Relaxed structures: Sr2CaMgCl8

Biaxial strain was applied to Sr2CaMgCl8 in the (100) plane. Positive strain is tensile. Indices refer to the conventional cell of the ordered crystal (Cmmm). The atoms and the rest of the lattice relaxed, so that the only stress is the imposed one.

Sr2CaMgCl8 (Cmmm), relaxed in TM (VASP):
{"group": "Cmmm", "cell": {"a": 9.09, "b": 9.092, "c": 8.316}, "sites": [["Ca", "2c", 0, 0.5, 0.5], ["Cl", "4g", 0.2244, 0, 0], ["Cl", "4h", 0.2043, 0, 0.5], ["Cl", "8n", 0, 0.3167, 0.2307], ["Mg", "2b", 0, 0.5, 0], ["Sr", "4k", 0, 0, 0.2413]]}

Sr2CaMgCl8 (Cmmm), -1% biaxial strain in the (100) plane, relaxed in HSE06 (VASP):
{"group": "Cmmm", "cell": {"a": 9.085, "b": 9.189, "c": 8.317}, "sites": [["Ca", "2a", 0, 0, 0], ["Cl", "4i", 0, 0.2957, 0], ["Cl", "4j", 0, 0.2767, 0.5], ["Cl", "8o", 0.1828, 0, 0.2694], ["Mg", "2d", 0, 0, 0.5], ["Sr", "4l", 0, 0.5, 0.2585]]}

Sr2CaMgCl8 (Cmmm), -1% biaxial strain in the (100) plane, relaxed in PBEsol (GPAW):
{"group": "Cmmm", "cell": {"a": 8.976, "b": 9.095, "c": 8.229}, "sites": [["Ca", "2a", 0, 0, 0], ["Cl", "4i", 0, 0.2951, 0], ["Cl", "4j", 0, 0.2772, 0.5], ["Cl", "8o", 0.1834, 0, 0.268], ["Mg", "2d", 0, 0, 0.5], ["Sr", "4l", 0, 0.5, 0.258]]}

Sr2CaMgCl8 (Cmmm), -1% biaxial strain in the (100) plane, relaxed in r2SCAN (VASP):
{"group": "Cmmm", "cell": {"a": 9.052, "b": 9.173, "c": 8.277}, "sites": [["Ca", "2a", 0, 0, 0], ["Cl", "4i", 0, 0.2948, 0], ["Cl", "4j", 0, 0.2756, 0.5], ["Cl", "8o", 0.1835, 0, 0.2693], ["Mg", "2d", 0, 0, 0.5], ["Sr", "4l", 0, 0.5, 0.2585]]}

Sr2CaMgCl8 (Cmmm), -1% biaxial strain in the (100) plane, relaxed in TM (VASP):
{"group": "Cmmm", "cell": {"a": 9.0, "b": 9.137, "c": 8.234}, "sites": [["Ca", "2a", 0, 0, 0], ["Cl", "4i", 0, 0.2946, 0], ["Cl", "4j", 0, 0.2751, 0.5], ["Cl", "8o", 0.1837, 0, 0.2695], ["Mg", "2d", 0, 0, 0.5], ["Sr", "4l", 0, 0.5, 0.2587]]}

Sr2CaMgCl8 (Cmmm), +1% biaxial strain in the (100) plane, relaxed in HSE06 (VASP):
{"group": "Cmmm", "cell": {"a": 9.091, "b": 9.268, "c": 8.485}, "sites": [["Ca", "2c", 0, 0.5, 0.5], ["Cl", "4g", 0.2223, 0, 0], ["Cl", "4h", 0.2023, 0, 0.5], ["Cl", "8n", 0, 0.3182, 0.2311], ["Mg", "2b", 0, 0.5, 0], ["Sr", "4k", 0, 0, 0.2414]]}

Sr2CaMgCl8 (Cmmm), +1% biaxial strain in the (100) plane, relaxed in PBEsol (GPAW):
{"group": "Cmmm", "cell": {"a": 8.999, "b": 9.158, "c": 8.395}, "sites": [["Ca", "2c", 0, 0.5, 0.5], ["Cl", "4g", 0.2215, 0, 0], ["Cl", "4h", 0.2027, 0, 0.5], ["Cl", "8n", 0, 0.3176, 0.2325], ["Mg", "2b", 0, 0.5, 0], ["Sr", "4k", 0, 0, 0.242]]}

Sr2CaMgCl8 (Cmmm), +1% biaxial strain in the (100) plane, relaxed in r2SCAN (VASP):
{"group": "Cmmm", "cell": {"a": 9.076, "b": 9.235, "c": 8.444}, "sites": [["Ca", "2c", 0, 0.5, 0.5], ["Cl", "4g", 0.2233, 0, 0], ["Cl", "4h", 0.2031, 0, 0.5], ["Cl", "8n", 0, 0.3174, 0.2312], ["Mg", "2b", 0, 0.5, 0], ["Sr", "4k", 0, 0, 0.2414]]}

Sr2CaMgCl8 (Cmmm), +1% biaxial strain in the (100) plane, relaxed in TM (VASP):
{"group": "Cmmm", "cell": {"a": 9.042, "b": 9.182, "c": 8.401}, "sites": [["Ca", "2c", 0, 0.5, 0.5], ["Cl", "4g", 0.2237, 0, 0], ["Cl", "4h", 0.2032, 0, 0.5], ["Cl", "8n", 0, 0.3172, 0.231], ["Mg", "2b", 0, 0.5, 0], ["Sr", "4k", 0, 0, 0.2412]]}

Sr2CaMgCl8 (Cmmm), +2% biaxial strain in the (100) plane, relaxed in HSE06 (VASP):
{"group": "Cmmm", "cell": {"a": 9.042, "b": 9.36, "c": 8.57}, "sites": [["Ca", "2c", 0, 0.5, 0.5], ["Cl", "4g", 0.2217, 0, 0], ["Cl", "4h", 0.2012, 0, 0.5], ["Cl", "8n", 0, 0.3187, 0.2313], ["Mg", "2b", 0, 0.5, 0], ["Sr", "4k", 0, 0, 0.2414]]}

Sr2CaMgCl8 (Cmmm), +2% biaxial strain in the (100) plane, relaxed in PBEsol (GPAW):
{"group": "Cmmm", "cell": {"a": 8.951, "b": 9.248, "c": 8.478}, "sites": [["Ca", "2c", 0, 0.5, 0.5], ["Cl", "4g", 0.2208, 0, 0], ["Cl", "4h", 0.2016, 0, 0.5], ["Cl", "8n", 0, 0.3181, 0.2327], ["Mg", "2b", 0, 0.5, 0], ["Sr", "4k", 0, 0, 0.242]]}

Sr2CaMgCl8 (Cmmm), +2% biaxial strain in the (100) plane, relaxed in r2SCAN (VASP):
{"group": "Cmmm", "cell": {"a": 9.028, "b": 9.327, "c": 8.528}, "sites": [["Ca", "2c", 0, 0.5, 0.5], ["Cl", "4g", 0.2227, 0, 0], ["Cl", "4h", 0.202, 0, 0.5], ["Cl", "8n", 0, 0.3179, 0.2315], ["Mg", "2b", 0, 0.5, 0], ["Sr", "4k", 0, 0, 0.2414]]}

Sr2CaMgCl8 (Cmmm), +2% biaxial strain in the (100) plane, relaxed in TM (VASP):
{"group": "Cmmm", "cell": {"a": 8.993, "b": 9.273, "c": 8.484}, "sites": [["Ca", "2c", 0, 0.5, 0.5], ["Cl", "4g", 0.223, 0, 0], ["Cl", "4h", 0.2021, 0, 0.5], ["Cl", "8n", 0, 0.3177, 0.2312], ["Mg", "2b", 0, 0.5, 0], ["Sr", "4k", 0, 0, 0.2412]]}

Sr2CaMgCl8 (Cmmm), +2% biaxial strain in the (100) plane, other dimensions held, relaxed in HSE06 (VASP):
{"group": "Cmmm", "cell": {"a": 9.138, "b": 9.36, "c": 8.57}, "sites": [["Ca", "2c", 0, 0.5, 0.5], ["Cl", "4g", 0.2215, 0, 0], ["Cl", "4h", 0.2016, 0, 0.5], ["Cl", "8n", 0, 0.319, 0.231], ["Mg", "2b", 0, 0.5, 0], ["Sr", "4k", 0, 0, 0.2415]]}

Sr2CaMgCl8 (Cmmm), +2% biaxial strain in the (100) plane, other dimensions held, relaxed in PBEsol (GPAW):
{"group": "Cmmm", "cell": {"a": 9.047, "b": 9.248, "c": 8.478}, "sites": [["Ca", "2c", 0, 0.5, 0.5], ["Cl", "4g", 0.2206, 0, 0], ["Cl", "4h", 0.2021, 0, 0.5], ["Cl", "8n", 0, 0.3184, 0.2324], ["Mg", "2b", 0, 0.5, 0], ["Sr", "4k", 0, 0, 0.242]]}

Sr2CaMgCl8 (Cmmm), +2% biaxial strain in the (100) plane, other dimensions held, relaxed in r2SCAN (VASP):
{"group": "Cmmm", "cell": {"a": 9.125, "b": 9.327, "c": 8.528}, "sites": [["Ca", "2c", 0, 0.5, 0.5], ["Cl", "4g", 0.2225, 0, 0], ["Cl", "4h", 0.2025, 0, 0.5], ["Cl", "8n", 0, 0.3182, 0.2311], ["Mg", "2b", 0, 0.5, 0], ["Sr", "4k", 0, 0, 0.2415]]}

Sr2CaMgCl8 (Cmmm), +2% biaxial strain in the (100) plane, other dimensions held, relaxed in TM (VASP):
{"group": "Cmmm", "cell": {"a": 9.09, "b": 9.273, "c": 8.484}, "sites": [["Ca", "2c", 0, 0.5, 0.5], ["Cl", "4g", 0.223, 0, 0], ["Cl", "4h", 0.2026, 0, 0.5], ["Cl", "8n", 0, 0.3179, 0.2309], ["Mg", "2b", 0, 0.5, 0], ["Sr", "4k", 0, 0, 0.2413]]}
